Relaxed structures: AlBr3

Sheets with different numbers of (001) layers were taken from layered AlBr3, stacked as in the bulk. Each sheet stands free in vacuum, and its atoms and in-plane lattice relaxed.

A sheet of AlBr3 (C2/m), 1 layer, relaxed in PBE+D3(BJ):
8
Lattice="6.3507 -0.0011 0 -3.1744 5.5004 0 0 0 15.9063" pbc="T T F"
Br 2.714 0.799 6.505
Br -0.664 2.75 6.505
Br 2.714 4.7 6.505
Al 4.763 0.916 7.953
Al -1.587 4.584 7.953
Br 0.462 0.8 9.401
Br 3.84 2.749 9.401
Br 0.463 4.7 9.401

A sheet of AlBr3 (C2/m), 2 layers, relaxed in PBE+D3(BJ):
16
Lattice="6.3436 -0.0004 0 -3.1702 5.4946 0 0 0 22.1493" pbc="T T F"
Br 2.709 0.802 6.498
Br -0.659 2.747 6.498
Br 2.713 4.696 6.497
Al 4.759 0.917 7.945
Al -1.584 4.58 7.945
Br 0.461 0.799 9.399
Br 3.831 2.747 9.387
Br 0.465 4.691 9.387
Br 4.658 0.967 12.763
Br 1.684 2.915 12.75
Br -1.49 4.518 12.763
Al 3.73 2.797 14.204
Al 0.559 4.629 14.204
Br 2.804 0.967 15.651
Br -0.564 2.912 15.651
Br 2.606 4.512 15.652

A sheet of AlBr3 (C2/m), 3 layers, relaxed in PBE+D3(BJ):
24
Lattice="6.3415 -0.0004 0 -3.1692 5.4928 0 0 0 28.3922" pbc="T T F"
Br 2.707 0.802 6.504
Br -0.658 2.746 6.504
Br 2.711 4.694 6.504
Al 4.757 0.916 7.952
Al -1.583 4.578 7.952
Br 0.461 0.799 9.406
Br 3.829 2.746 9.393
Br 0.465 4.688 9.393
Br 1.684 2.916 12.743
Br 4.66 0.966 12.757
Br -1.491 4.519 12.757
Al 3.729 2.798 14.196
Al 0.56 4.628 14.196
Br 2.798 0.967 15.636
Br -0.561 2.907 15.636
Br 2.605 4.51 15.649
Br 0.655 1.135 18.987
Br 3.824 2.738 18.999
Br 0.461 4.68 18.999
Al 2.701 1.017 20.44
Al -0.469 2.848 20.44
Br 4.751 1.131 21.888
Br 1.578 2.732 21.888
Br -1.395 4.68 21.888
